Relaxed structures: SiC

In SiC, one Si atom in 16 (site 3 of 4) was replaced by B or Sb. All runs used one cell of 32 atoms, in which the atoms and the lattice relaxed.

B substituting for Si (site 3 of 4) in SiC (Cm), 1 in 16, relaxed in r2SCAN (VASP):
32
Lattice="4.9807 -1.5209 4.9399 5.6661 4.5652 -0.0806 -0.6823 6.0836 5.018" pbc="T T T"
C 5.004 4.565 0.43
Si 4.925 3.014 1.569
Si 4.942 6.078 1.603
Si 2.645 0.023 2.089
Si 2.636 3.022 2.087
C 7.639 3.06 2.884
C 1.966 1.524 2.981
C 1.97 4.55 2.966
C 6.067 3.033 3.101
C 6.066 6.084 3.119
C 0.404 4.565 3.197
Si 5.792 1.498 4.289
Si 5.76 4.554 4.283
Si 5.707 7.612 4.295
Si 8.213 3.008 4.672
Si 8.201 6.091 4.68
B 2.511 7.605 4.744
Si 2.53 4.594 4.756
C 7.378 1.424 5.223
C 7.322 4.554 5.285
C 1.715 6.187 5.304
C 7.292 7.615 5.289
C 4.302 4.559 5.448
C 4.188 7.606 5.382
C 4.312 1.521 5.457
Si 4.256 3.051 6.624
Si 4.261 6.114 6.588
Si 7.632 4.578 7.099
Si 7.631 7.592 7.096
C 7.005 6.087 8.044
C 5.416 6.088 8.109
Si 5.11 4.592 9.308

B substituting for Si (site 3 of 4) in SiC (Cm), 1 in 16, relaxed in PBEsol (VASP):
32
Lattice="4.9791 -1.5192 4.9404 5.6666 4.558 -0.0836 -0.6864 6.0758 5.0226" pbc="T T T"
C 5.007 4.558 0.426
Si 4.926 3.006 1.564
Si 4.944 6.068 1.6
Si 2.647 0.024 2.093
Si 2.635 3.02 2.091
C 7.627 3.057 2.883
C 1.953 1.523 2.987
C 1.955 4.542 2.971
C 6.077 3.026 3.092
C 6.074 6.076 3.113
C 0.41 4.56 3.196
Si 5.79 1.495 4.285
Si 5.755 4.545 4.277
Si 5.696 7.601 4.291
Si 8.214 3.001 4.673
Si 8.199 6.083 4.683
Si 2.526 4.589 4.764
B 2.512 7.594 4.751
C 7.381 1.411 5.221
C 7.316 4.544 5.289
C 1.716 6.191 5.306
C 7.279 7.605 5.295
C 4.299 4.552 5.447
C 4.167 7.594 5.372
C 4.311 1.52 5.457
Si 4.254 3.047 6.626
Si 4.262 6.106 6.588
Si 7.63 4.572 7.106
Si 7.629 7.58 7.103
C 5.428 6.08 8.105
C 6.999 6.079 8.06
Si 5.105 4.587 9.309

Sb substituting for Si (site 3 of 4) in SiC (Cm), 1 in 16, spin-polarized, relaxed in r2SCAN (VASP):
32
Lattice="5.1188 -1.556 5.0919 5.7283 4.667 0.0118 -0.6118 6.2253 5.0829" pbc="T T T"
C 5.046 4.657 0.587
Si 5.044 3.13 1.819
Si 4.977 6.238 1.753
Si 2.658 0 2.159
Si 2.679 3.108 2.172
C 2.038 1.553 3.005
C 7.763 3.108 3.026
C 2.038 4.676 3.004
C 0.411 4.666 3.298
C 6.144 6.227 3.311
C 6.155 3.134 3.358
Si 5.899 1.559 4.464
Si 5.916 4.683 4.464
Si 5.964 7.779 4.466
Sb 2.95 7.779 4.625
Si 2.688 1.551 4.81
Si 8.399 3.129 4.834
Si 2.691 4.658 4.81
C 7.498 1.611 5.442
C 7.53 4.675 5.392
C 1.758 6.155 5.424
C 7.584 7.78 5.372
C 4.443 1.555 5.65
C 4.451 4.684 5.664
C 4.74 7.781 5.919
Si 4.359 3.1 6.834
Si 4.378 6.208 6.888
Si 7.725 4.67 7.208
Si 7.712 7.782 7.2
C 6.896 6.221 7.871
C 5.443 6.204 8.435
Si 5.282 4.651 9.546

Sb substituting for Si (site 3 of 4) in SiC (Cm), 1 in 16, spin-polarized, relaxed in PBEsol (VASP):
32
Lattice="5.1189 -1.5552 5.0895 5.7285 4.665 0.0118 -0.6119 6.2228 5.0806" pbc="T T T"
C 5.046 4.655 0.589
Si 5.045 3.132 1.82
Si 4.979 6.236 1.756
Si 2.654 0.002 2.162
Si 2.678 3.105 2.176
C 2.019 1.552 3.005
C 7.747 3.107 3.027
C 2.02 4.674 3.003
C 0.424 4.665 3.289
C 6.156 6.223 3.304
C 6.169 3.133 3.353
Si 5.899 1.559 4.46
Si 5.915 4.682 4.461
Si 5.963 7.776 4.457
Sb 2.959 7.776 4.619
Si 2.694 1.549 4.807
Si 8.406 3.126 4.832
Si 2.698 4.658 4.806
C 7.499 1.607 5.439
C 7.53 4.673 5.39
C 1.759 6.156 5.42
C 7.584 7.777 5.369
C 4.444 1.555 5.65
C 4.451 4.681 5.662
C 4.744 7.778 5.915
Si 4.359 3.098 6.834
Si 4.377 6.203 6.883
Si 7.724 4.667 7.21
Si 7.707 7.78 7.2
C 6.882 6.218 7.869
C 5.45 6.201 8.429
Si 5.281 4.648 9.54
